Relaxed structures: Cu3GeO4

The outermost plane of O on both faces of a (010) film of Cu3GeO4 was replaced by S or Se. The film has 32 atoms in its cell. They relaxed, at the in-plane lattice that an earlier step gave it.

A (010) film of Cu3GeO4, about 11 Å thick (on the ordered crystal's own axes), spin-polarized, relaxed in PBEsol:
32
Lattice="5.2078 0 0 0 6.4016 0 0 0 22.4627" pbc="T T F"
O 4.925 1.792 6.513
O 4.925 4.61 6.513
Cu 0.046 0 6.923
Cu 3.165 1.375 7.117
Cu 3.165 5.027 7.117
Ge 0.416 3.201 7.314
O 2.193 3.201 7.351
O 1.972 0 7.773
O 4.863 3.201 8.95
Ge 2.511 0 9.54
Cu 2.825 3.201 9.515
O 4.275 0 9.659
O 1.878 1.531 10.241
O 1.878 4.871 10.241
Cu 4.919 1.848 10.311
Cu 4.919 4.554 10.311
Cu 2.315 1.353 12.151
O 4.482 1.67 12.222
O 4.482 4.731 12.222
Cu 2.315 5.049 12.151
O 1.671 3.201 12.804
Cu 0.221 0 12.948
Ge 5.115 3.201 12.923
O 2.259 0 13.512
O 4.576 3.201 14.689
Ge 3.02 0 15.148
O 4.797 0 15.112
Cu 0.561 1.826 15.346
Cu 0.561 4.575 15.346
Cu 2.65 3.201 15.54
O 2.321 1.409 15.95
O 2.321 4.992 15.95

A (010) film of Cu3GeO4, about 11 Å thick (on the ordered crystal's own axes), spin-polarized, relaxed in r2SCAN:
32
Lattice="5.2078 0 0 0 6.4016 0 0 0 22.4627" pbc="T T F"
O 4.961 1.8 6.482
O 4.961 4.601 6.482
Cu 0.085 0 6.848
Cu 3.185 1.374 7.067
Cu 3.185 5.027 7.067
Ge 0.443 3.201 7.278
O 2.208 3.201 7.324
O 1.999 0 7.776
O 4.903 3.201 8.897
Ge 2.499 0 9.528
O 4.249 0 9.643
Cu 2.713 3.201 9.563
O 1.87 1.49 10.264
Cu 4.873 1.884 10.283
Cu 4.873 4.518 10.283
O 1.87 4.911 10.264
Cu 2.27 1.317 12.18
O 4.474 1.71 12.198
O 4.474 4.691 12.198
Cu 2.27 5.084 12.18
O 1.646 3.201 12.82
Cu 0.109 0 12.899
Ge 5.103 3.201 12.935
O 2.299 0 13.566
O 4.603 3.201 14.687
O 4.811 0 15.139
Ge 3.047 0 15.185
Cu 0.581 1.826 15.396
Cu 0.581 4.575 15.396
Cu 2.689 3.201 15.615
O 2.357 1.4 15.981
O 2.357 5.001 15.981

A (010) film of Cu3GeO4, about 11 Å thick (on the ordered crystal's own axes), with S for the outermost O, spin-polarized, relaxed in PBEsol:
32
Lattice="5.2078 0 0 0 6.4016 0 0 0 22.439" pbc="T T F"
S 4.86 1.514 5.931
S 4.86 4.887 5.931
Cu 2.996 1.478 7.004
Cu 2.996 4.923 7.004
Ge 0.345 3.201 7.151
O 2.11 3.201 7.439
Cu 5.073 0 7.577
O 1.99 0 7.882
O 4.816 3.201 8.791
Ge 2.668 0 9.547
O 4.468 0 9.51
Cu 2.682 3.201 9.48
Cu 5.026 1.94 10.218
Cu 5.026 4.461 10.218
O 2.084 1.498 10.331
O 2.084 4.904 10.331
O 4.688 1.703 12.108
O 4.688 4.698 12.108
Cu 2.422 1.261 12.221
Cu 2.422 5.141 12.221
Ge 0.064 3.201 12.892
O 1.865 3.201 12.929
Cu 0.079 0 12.959
O 2.212 0 13.648
O 4.593 3.201 14.557
Cu 2.469 3.201 14.862
O 4.714 0 15
Ge 2.949 0 15.288
Cu 0.392 1.722 15.435
Cu 0.392 4.679 15.435
S 2.256 1.686 16.508
S 2.256 4.715 16.508

A (010) film of Cu3GeO4, about 11 Å thick (on the ordered crystal's own axes), with S for the outermost O, spin-polarized, relaxed in r2SCAN:
32
Lattice="5.2078 0 0 0 6.4016 0 0 0 22.439" pbc="T T F"
S 4.877 1.525 5.873
S 4.877 4.876 5.873
Cu 3 1.527 6.938
Cu 3 4.875 6.938
Ge 0.324 3.201 7.109
Cu 5.154 0 7.504
O 2.056 3.201 7.489
O 2.068 0 7.872
O 4.752 3.201 8.714
Ge 2.742 0 9.506
O 4.525 0 9.471
Cu 2.345 3.201 9.624
Cu 5 1.977 10.166
Cu 5 4.424 10.166
O 2.182 1.436 10.367
O 2.182 4.966 10.367
O 4.786 1.765 12.072
O 4.786 4.637 12.072
Cu 2.396 1.224 12.273
Cu 2.396 5.178 12.273
Cu 4.949 0 12.815
Ge 0.138 3.201 12.933
O 1.921 3.201 12.968
O 2.148 0 13.725
O 4.672 3.201 14.567
O 4.66 0 14.95
Cu 2.55 3.201 14.935
Ge 2.928 0 15.33
Cu 0.396 1.674 15.501
Cu 0.396 4.727 15.501
S 2.273 1.676 16.566
S 2.273 4.726 16.566

A (010) film of Cu3GeO4, about 11 Å thick (on the ordered crystal's own axes), with Se for the outermost O, spin-polarized, relaxed in PBEsol:
32
Lattice="5.2078 0 0 0 6.4016 0 0 0 22.439" pbc="T T F"
Se 4.905 1.504 5.692
Se 4.905 4.898 5.692
Cu 3.033 1.521 6.979
Cu 3.033 4.88 6.979
Ge 0.421 3.201 7.148
Cu 5.107 0 7.547
O 2.149 3.201 7.548
O 2.031 0 7.847
O 4.756 3.201 8.702
Ge 2.712 0 9.497
O 4.508 0 9.466
Cu 2.323 3.201 9.844
Cu 4.99 1.982 10.151
Cu 4.99 4.419 10.151
O 2.112 1.42 10.382
O 2.112 4.981 10.382
O 4.715 1.78 12.057
O 4.715 4.621 12.057
Cu 2.386 1.219 12.288
Cu 2.386 5.183 12.288
Cu 4.927 0 12.595
Ge 0.108 3.201 12.941
O 1.904 3.201 12.973
O 2.153 0 13.737
O 4.635 3.201 14.592
O 4.753 0 14.891
Cu 2.503 3.201 14.892
Ge 3.025 0 15.291
Cu 0.429 1.679 15.46
Cu 0.429 4.722 15.46
Se 2.301 1.697 16.747
Se 2.301 4.705 16.747

A (010) film of Cu3GeO4, about 11 Å thick (on the ordered crystal's own axes), with Se for the outermost O, spin-polarized, relaxed in r2SCAN:
32
Lattice="5.2078 0 0 0 6.4016 0 0 0 22.439" pbc="T T F"
Se 4.903 1.521 5.64
Se 4.903 4.881 5.64
Cu 3.016 1.517 6.917
Cu 3.016 4.885 6.917
Ge 0.419 3.201 7.095
Cu 5.118 0 7.487
O 2.13 3.201 7.456
O 2.04 0 7.851
O 4.786 3.201 8.655
O 4.494 0 9.434
Ge 2.712 0 9.482
Cu 2.315 3.201 9.959
Cu 4.979 1.988 10.124
Cu 4.979 4.413 10.124
O 2.137 1.399 10.39
O 2.137 5.003 10.39
O 4.741 1.802 12.049
O 4.741 4.599 12.049
Cu 2.375 1.213 12.315
Cu 2.375 5.189 12.315
Cu 4.919 0 12.48
Ge 0.108 3.201 12.956
O 1.89 3.201 13.005
O 2.182 0 13.784
O 4.644 3.201 14.588
O 4.734 0 14.983
Cu 2.514 3.201 14.952
Ge 3.023 0 15.344
Cu 0.412 1.684 15.522
Cu 0.412 4.718 15.522
Se 2.299 1.68 16.799
Se 2.299 4.721 16.799
